Relaxed structures: Zn4SnGeO8

In Zn4SnGeO8, every Sn atom was replaced by Si, Hf or Pb. Each began in the structure of Zn4SnGeO8, and the atoms and the lattice relaxed within its symmetry.

Zn4SnGeO8 (C2/m), relaxed in HSE06 (VASP):
{"group": "C2/m", "cell": {"a": 10.508, "b": 5.953, "c": 6.073, "beta": 125.01}, "sites": [["Ge", "2b", 0, 0.5, 0], ["O", "4i", 0.2179, 0.5, 0.2268], ["O", "4i", 0.2332, 0.5, 0.7126], ["O", "8j", 0.0007, 0.2752, 0.7645], ["Sn", "2d", 0, 0.5, 0.5], ["Zn", "4f", 0.25, 0.25, 0.5], ["Zn", "4i", 0.1412, 0, 0.8959]]}

Zn4SnGeO8 (C2/m), relaxed in PBEsol (VASP):
{"group": "C2/m", "cell": {"a": 10.503, "b": 5.93, "c": 6.091, "beta": 125.14}, "sites": [["Ge", "2b", 0, 0.5, 0], ["O", "4i", 0.2203, 0.5, 0.23], ["O", "4i", 0.2354, 0.5, 0.7144], ["O", "8j", 0.0004, 0.2722, 0.7645], ["Sn", "2d", 0, 0.5, 0.5], ["Zn", "4f", 0.25, 0.25, 0.5], ["Zn", "4i", 0.1421, 0, 0.8961]]}

Zn4SnGeO8 (C2/m), relaxed in r2SCAN (VASP):
{"group": "C2/m", "cell": {"a": 10.509, "b": 5.932, "c": 6.08, "beta": 125.1}, "sites": [["Ge", "2b", 0, 0.5, 0], ["O", "4i", 0.2194, 0.5, 0.2286], ["O", "4i", 0.2346, 0.5, 0.7142], ["O", "8j", 0.0004, 0.2733, 0.7645], ["Sn", "2d", 0, 0.5, 0.5], ["Zn", "4f", 0.25, 0.25, 0.5], ["Zn", "4i", 0.1412, 0, 0.8949]]}

Zn4SiGeO8 (C2/m), relaxed in PBEsol (VASP):
{"group": "C2/m", "cell": {"a": 10.235, "b": 5.804, "c": 5.794, "beta": 124.22}, "sites": [["Ge", "2b", 0, 0.5, 0], ["O", "4i", 0.2087, 0.5, 0.716], ["O", "4i", 0.2183, 0.5, 0.2058], ["O", "8j", 0.0017, 0.2824, 0.2627], ["Si", "2d", 0, 0.5, 0.5], ["Zn", "4e", 0.25, 0.25, 0], ["Zn", "4i", 0.1414, 0, 0.391]]}

Zn4SiGeO8 (C2/m), relaxed in r2SCAN (VASP):
{"group": "C2/m", "cell": {"a": 10.228, "b": 5.805, "c": 5.777, "beta": 124.14}, "sites": [["Ge", "2b", 0, 0.5, 0], ["O", "4i", 0.2076, 0.5, 0.7147], ["O", "4i", 0.2178, 0.5, 0.2057], ["O", "8j", 0.0017, 0.2833, 0.2621], ["Si", "2d", 0, 0.5, 0.5], ["Zn", "4e", 0.25, 0.25, 0], ["Zn", "4i", 0.1409, 0, 0.3902]]}

Zn4PbGeO8 (C2/m), relaxed in PBEsol (VASP):
{"group": "C2/m", "cell": {"a": 10.586, "b": 5.968, "c": 6.223, "beta": 125.74}, "sites": [["Ge", "2b", 0, 0.5, 0], ["O", "4i", 0.2227, 0.5, 0.2308], ["O", "4i", 0.2444, 0.5, 0.7184], ["O", "8j", 0.001, 0.2685, 0.2261], ["Pb", "2d", 0, 0.5, 0.5], ["Zn", "4f", 0.25, 0.25, 0.5], ["Zn", "4i", 0.1419, 0, 0.8973]]}

Zn4PbGeO8 (C2/m), relaxed in r2SCAN (VASP):
{"group": "C2/m", "cell": {"a": 10.591, "b": 5.975, "c": 6.221, "beta": 125.78}, "sites": [["Ge", "2b", 0, 0.5, 0], ["O", "4i", 0.2222, 0.5, 0.2298], ["O", "4i", 0.2437, 0.5, 0.7182], ["O", "8j", 0.001, 0.2698, 0.2256], ["Pb", "2d", 0, 0.5, 0.5], ["Zn", "4f", 0.25, 0.25, 0.5], ["Zn", "4i", 0.1408, 0, 0.8964]]}
